Relaxed structures: MoP

A uniaxial stress strained MoP along [1-100]. Positive strain is tensile. The atoms and the rest of the lattice relaxed, so that the only stress is the imposed one.

MoP (P-6m2), relaxed in rVV10 (our DFT code):
{"group": "P-6m2", "cell": {"a": 3.271, "c": 3.214}, "sites": [["Mo", "1e", "2/3", "1/3", 0], ["P", "1b", 0, 0, 0.5]]}

MoP (P-6m2), +0.8% uniaxial strain along [1-100], relaxed in r2SCAN (our DFT code):
{"group": "Amm2", "cell": {"a": 3.174, "b": 3.23, "c": 5.65}, "sites": [["Mo", "2a", 0, 0, 0.9996], ["P", "2b", 0.5, 0, 0.6671]]}

MoP (P-6m2), +0.8% uniaxial strain along [1-100], relaxed in PBEsol (VASP):
{"group": "Amm2", "cell": {"a": 3.167, "b": 3.202, "c": 5.603}, "sites": [["Mo", "2a", 0, 0, 0.9995], ["P", "2b", 0.5, 0, 0.6672]]}

MoP (P-6m2), +0.8% uniaxial strain along [1-100], relaxed in rVV10 (our DFT code):
{"group": "Amm2", "cell": {"a": 3.209, "b": 3.264, "c": 5.71}, "sites": [["Mo", "2a", 0, 0, 0.9995], ["P", "2b", 0.5, 0, 0.6671]]}

MoP (P-6m2), +0.8% uniaxial strain along [1-100], relaxed in OFR2 (VASP):
{"group": "Amm2", "cell": {"a": 3.172, "b": 3.22, "c": 5.634}, "sites": [["Mo", "2a", 0, 0, 0.9995], ["P", "2b", 0.5, 0, 0.6671]]}

MoP (P-6m2), +0.8% uniaxial strain along [1-100], relaxed in r2SCAN+SOC (our DFT code):
{"group": "Amm2", "cell": {"a": 3.173, "b": 3.23, "c": 5.65}, "sites": [["Mo", "2a", 0, 0, 0.9996], ["P", "2b", 0.5, 0, 0.6671]]}

MoP (P-6m2), +0.8% uniaxial strain along [1-100], relaxed in HSE06 (our DFT code):
{"group": "Amm2", "cell": {"a": 3.168, "b": 3.195, "c": 5.588}, "sites": [["Mo", "2a", 0, 0, 0.9996], ["P", "2b", 0.5, 0, 0.6671]]}

MoP (P-6m2), +0.8% uniaxial strain along [1-100], relaxed in LDA (CP2K):
{"group": "Amm2", "cell": {"a": 3.151, "b": 3.19, "c": 5.582}, "sites": [["Mo", "2a", 0, 0, 0.9995], ["P", "2b", 0.5, 0, 0.6672]]}

MoP (P-6m2), +1.6% uniaxial strain along [1-100], relaxed in r2SCAN (our DFT code):
{"group": "Amm2", "cell": {"a": 3.168, "b": 3.223, "c": 5.695}, "sites": [["Mo", "2a", 0, 0, 0.9991], ["P", "2b", 0.5, 0, 0.6675]]}

MoP (P-6m2), +1.6% uniaxial strain along [1-100], relaxed in PBEsol (VASP):
{"group": "Amm2", "cell": {"a": 3.161, "b": 3.196, "c": 5.647}, "sites": [["Mo", "2a", 0, 0, 0.999], ["P", "2b", 0.5, 0, 0.6676]]}

MoP (P-6m2), +1.6% uniaxial strain along [1-100], relaxed in rVV10 (our DFT code):
{"group": "Amm2", "cell": {"a": 3.203, "b": 3.258, "c": 5.756}, "sites": [["Mo", "2a", 0, 0, 0.9991], ["P", "2b", 0.5, 0, 0.6676]]}

MoP (P-6m2), +1.6% uniaxial strain along [1-100], relaxed in OFR2 (VASP):
{"group": "Amm2", "cell": {"a": 3.166, "b": 3.214, "c": 5.679}, "sites": [["Mo", "2a", 0, 0, 0.9991], ["P", "2b", 0.5, 0, 0.6676]]}

MoP (P-6m2), +1.6% uniaxial strain along [1-100], relaxed in r2SCAN+SOC (our DFT code):
{"group": "Amm2", "cell": {"a": 3.168, "b": 3.224, "c": 5.695}, "sites": [["Mo", "2a", 0, 0, 0.9991], ["P", "2b", 0.5, 0, 0.6675]]}

MoP (P-6m2), +1.6% uniaxial strain along [1-100], relaxed in HSE06 (our DFT code):
{"group": "Amm2", "cell": {"a": 3.162, "b": 3.189, "c": 5.633}, "sites": [["Mo", "2a", 0, 0, 0.9992], ["P", "2b", 0.5, 0, 0.6675]]}

MoP (P-6m2), +1.6% uniaxial strain along [1-100], relaxed in LDA (CP2K):
{"group": "Amm2", "cell": {"a": 3.145, "b": 3.184, "c": 5.626}, "sites": [["Mo", "2a", 0, 0, 0.9991], ["P", "2b", 0.5, 0, 0.6676]]}

MoP (P-6m2), +2.4% uniaxial strain along [1-100], relaxed in r2SCAN (our DFT code):
{"group": "Amm2", "cell": {"a": 3.163, "b": 3.217, "c": 5.74}, "sites": [["Mo", "2a", 0, 0, 0.9987], ["P", "2b", 0.5, 0, 0.6679]]}

MoP (P-6m2), +2.4% uniaxial strain along [1-100], relaxed in PBEsol (VASP):
{"group": "Amm2", "cell": {"a": 3.155, "b": 3.19, "c": 5.691}, "sites": [["Mo", "2a", 0, 0, 0.9986], ["P", "2b", 0.5, 0, 0.6681]]}

MoP (P-6m2), +2.4% uniaxial strain along [1-100], relaxed in rVV10 (our DFT code):
{"group": "Amm2", "cell": {"a": 3.197, "b": 3.252, "c": 5.801}, "sites": [["Mo", "2a", 0, 0, 0.9987], ["P", "2b", 0.5, 0, 0.668]]}

MoP (P-6m2), +2.4% uniaxial strain along [1-100], relaxed in OFR2 (VASP):
{"group": "Amm2", "cell": {"a": 3.16, "b": 3.208, "c": 5.724}, "sites": [["Mo", "2a", 0, 0, 0.9987], ["P", "2b", 0.5, 0, 0.668]]}

MoP (P-6m2), +2.4% uniaxial strain along [1-100], relaxed in r2SCAN+SOC (our DFT code):
{"group": "Amm2", "cell": {"a": 3.162, "b": 3.218, "c": 5.74}, "sites": [["Mo", "2a", 0, 0, 0.9988], ["P", "2b", 0.5, 0, 0.6679]]}

MoP (P-6m2), +2.4% uniaxial strain along [1-100], relaxed in HSE06 (our DFT code):
{"group": "Amm2", "cell": {"a": 3.157, "b": 3.183, "c": 5.677}, "sites": [["Mo", "2a", 0, 0, 0.9988], ["P", "2b", 0.5, 0, 0.6679]]}

MoP (P-6m2), +2.4% uniaxial strain along [1-100], relaxed in LDA (CP2K):
{"group": "Amm2", "cell": {"a": 3.139, "b": 3.178, "c": 5.671}, "sites": [["Mo", "2a", 0, 0, 0.9986], ["P", "2b", 0.5, 0, 0.6681]]}

MoP (P-6m2), +2.4% uniaxial strain along [1-100], other dimensions held, relaxed in r2SCAN (our DFT code):
{"group": "Amm2", "cell": {"a": 3.179, "b": 3.236, "c": 5.74}, "sites": [["Mo", "2a", 0, 0, 0.999], ["P", "2b", 0.5, 0, 0.6676]]}

MoP (P-6m2), +2.4% uniaxial strain along [1-100], other dimensions held, relaxed in rVV10 (our DFT code):
{"group": "Amm2", "cell": {"a": 3.214, "b": 3.271, "c": 5.801}, "sites": [["Mo", "2a", 0, 0, 0.999], ["P", "2b", 0.5, 0, 0.6677]]}

MoP (P-6m2), +2.4% uniaxial strain along [1-100], other dimensions held, relaxed in OFR2 (VASP):
{"group": "Amm2", "cell": {"a": 3.177, "b": 3.227, "c": 5.724}, "sites": [["Mo", "2a", 0, 0, 0.999], ["P", "2b", 0.5, 0, 0.6677]]}

MoP (P-6m2), +2.4% uniaxial strain along [1-100], other dimensions held, relaxed in r2SCAN+SOC (our DFT code):
{"group": "Amm2", "cell": {"a": 3.179, "b": 3.236, "c": 5.74}, "sites": [["Mo", "2a", 0, 0, 0.999], ["P", "2b", 0.5, 0, 0.6676]]}
